Relaxed structures: Mg2Zn2SiGeO8

In Mg2Zn2SiGeO8, every Zn atom was replaced by Cu or Cd. Each began in the structure of Mg2Zn2SiGeO8, and the atoms and the lattice relaxed within its symmetry.

Mg2Cd2SiGeO8 (Imm2), held on the lattice of Mg2Zn2SiGeO8, relaxed in PBEsol (VASP):
{"group": "Imm2", "cell": {"a": 5.773, "b": 5.847, "c": 8.209}, "sites": [["Cd", "4c", 0.2462, 0, 0.7477], ["Ge", "2a", 0, 0, 0.1285], ["Mg", "4d", 0, 0.25, 0.501], ["O", "4c", 0.2396, 0.5, 0.9806], ["O", "4c", 0.2453, 0.5, 0.513], ["O", "4d", 0, 0.2307, 0.2602], ["O", "4d", 0, 0.282, 0.7477], ["Si", "2b", 0, 0.5, 0.871]]}
